Relaxed structures: Ti2SiGe

One point defect at a time was put into strained Ti2SiGe: Si vacancy; Si-on-Ti antisite; Ge-on-Ti antisite. The perfect cell has 24 atoms. Its lattice was held, and the atoms relaxed.

Ti2SiGe (P2/m), under +1.5% of biaxial strain in the (001) plane (on the ordered crystal's own axes), relaxed in PBEsol:
{"group": "P2/m", "cell": {"a": 2.866, "b": 3.828, "c": 5.595, "beta": 100.21}, "sites": [["Ge", "1e", 0.5, 0.5, 0], ["Si", "1h", 0.5, 0.5, 0.5], ["Ti", "2m", 0.018, 0, 0.2564]]}

A neutral Si vacancy in Ti2SiGe (P2/m), under +1.5% of biaxial strain in the (001) plane (on the ordered crystal's own axes), 24-atom cell, relaxed in PBEsol:
{"group": "C2/m", "cell": {"a": 13.448, "b": 7.657, "c": 8.598, "beta": 125.02}, "sites": [["Ge", "4i", 0.2473, 0, 0.6639], ["Ge", "4i", 0.2495, 0.5, 0.6657], ["Ge", "4i", 0.2498, 0.5, 0.9971], ["Si", "2d", 0, 0.5, 0.5], ["Si", "4i", 0.0013, 0.5, 0.8283], ["Si", "4i", 0.0019, 0, 0.8376], ["Ti", "8j", 0.1216, 0.2452, 0.4086], ["Ti", "8j", 0.1224, 0.2525, 0.0774], ["Ti", "8j", 0.1225, 0.2462, 0.744]]}

A neutral Si-on-Ti antisite in Ti2SiGe (P2/m), under +1.5% of biaxial strain in the (001) plane (on the ordered crystal's own axes), 24-atom cell, relaxed in PBEsol:
24
Lattice="0 -7.6566 0 -3.8379 3.8283 -5.5209 4.7604 -3.8283 -5.4891" pbc="T T T"
Ti 0.971 -3.828 -10.897
Si 0.127 -5.688 -9.365
Si 0.127 -1.968 -9.365
Ti 1.632 -7.657 -8.195
Ti -1.238 -3.828 -8.211
Ti -1.218 0 -8.236
Ti 1.702 -3.828 -7.942
Ge 3.251 -9.525 -6.762
Ge 0.32 -5.791 -6.775
Ge 3.251 -5.788 -6.762
Ge -2.502 -1.923 -6.752
Ge 0.32 -1.866 -6.775
Ge -2.502 1.923 -6.752
Ti 1.985 -7.657 -5.368
Ti -0.865 -3.828 -5.421
Ti 4.571 -3.828 -5.42
Ti -0.887 0 -5.355
Si 1.803 -3.828 -5.146
Si 0.958 -5.788 -3.961
Si -1.933 -1.901 -3.96
Si 0.958 -1.868 -3.961
Si -1.933 1.901 -3.96
Ti -0.234 -3.828 -2.762
Ti -0.263 0 -2.699

A neutral Ge-on-Ti antisite in Ti2SiGe (P2/m), under +1.5% of biaxial strain in the (001) plane (on the ordered crystal's own axes), 24-atom cell, relaxed in PBEsol:
24
Lattice="0 -7.6566 0 -3.8379 3.8283 -5.5209 4.7604 -3.8283 -5.4891" pbc="T T T"
Ti 0.988 -3.828 -10.889
Si 0.122 -5.687 -9.37
Si 0.122 -1.97 -9.37
Ti 1.621 -7.657 -8.191
Ti -1.25 -3.828 -8.2
Ti -1.243 0 -8.238
Ti 1.683 -3.828 -7.963
Ge 3.261 -9.521 -6.765
Ge 0.295 -5.798 -6.793
Ge 3.261 -5.792 -6.765
Ge -2.496 -1.919 -6.754
Ge 0.295 -1.859 -6.793
Ge -2.496 1.919 -6.754
Ti 1.995 -7.657 -5.362
Ti -0.842 -3.828 -5.393
Ti 4.666 -3.828 -5.4
Ti -0.875 0 -5.342
Ge 1.888 -3.828 -5.215
Si 0.914 -5.8 -3.955
Si -1.945 -1.904 -3.965
Si 0.914 -1.857 -3.955
Si -1.945 1.904 -3.965
Ti -0.25 -3.828 -2.73
Ti -0.284 0 -2.675
